Relaxed structures: ZnSe

The crystal structure of ZnSe was changed from zinc blende to NiAs type or wurtzite. The composition was held, and the atoms and the lattice relaxed within each structure's symmetry.

ZnSe (P63/mmc), unstable to distortion according to a learned potential, relaxed in r2SCAN (GPAW):
{"group": "P6_3/mmc", "cell": {"a": 3.777, "c": 6.127}, "sites": [["Se", "2c", "1/3", "2/3", 0.25], ["Zn", "2a", 0, 0, 0]]}

ZnSe (P63mc), relaxed in r2SCAN (GPAW):
{"group": "P6_3mc", "cell": {"a": 3.988, "c": 6.554}, "sites": [["Se", "2b", "1/3", "2/3", 0.3745], ["Zn", "2b", "1/3", "2/3", 0.0005]]}
